MoCo8Ni (P3m1)

This crystal was modelled from FeCo8Ni (P3m1; itself made from Co by substitution) by replacing Fe by Mo.

Method
The geometry is from PBEsol (VASP, 500 eV cutoff) under symmetry constraints. Values from the machine-learned potential PET-OMat-S follow a separate relaxation.

Computing times, on virtual CPUs of a shared server
Method | k-points | One run
PBEsol (VASP) | 14×14×2 | 3.4 min on 16 CPUs
PET-OMat-S | n/a | under 1 s on 1 CPU
One run is the wall time to compute the 10-atom cell from scratch, at fixed geometry with those k-points, plus any analysis of its bands, orbitals and charges, which differs between methods.

The density of states is a broadened average over interpolated bands, and can be 20% or more from the value at the Fermi level itself. The spins were started parallel, and another order may lie lower.

Properties
Property | Method and value
Formation energy (eV/atom) | PBEsol gives 0.094, PET-OMat-S gives 0.084
Spin moment per atom (μB) | PBEsol gives 1.25
Volume per atom (Å³) | PBEsol gives 10.93, PET-OMat-S gives 11.38
Bulk modulus (GPa) | PET-OMat-S gives 189
Density of states at E_F (states/eV per atom) | PBEsol gives 0.99

It has no band gap in PBEsol, and the states at the Fermi level are mainly Co d.

Stability
At 0 K, PET-OMat-S finds no imaginary vibration at the zone centre. In PBEsol it is unstable against its elements.

Structure
data_MoCo8Ni
_symmetry_space_group_name_H-M 'P3m1'
_symmetry_Int_Tables_number 156
_cell_length_a 2.512
_cell_length_b 2.512
_cell_length_c 19.996
_cell_angle_alpha 90
_cell_angle_beta 90
_cell_angle_gamma 120
loop_
_atom_site_label
_atom_site_fract_x
_atom_site_fract_y
_atom_site_fract_z
Mo1 0 0 0.851
Co1 0 0 0.0569
Co2 0.3333 0.6667 0.1541
Co3 0 0 0.2518
Co4 0.3333 0.6667 0.3499
Co5 0 0 0.4468
Co6 0 0 0.6439
Co7 0.3333 0.6667 0.7403
Co8 0.3333 0.6667 0.9596
Ni1 0.3333 0.6667 0.5456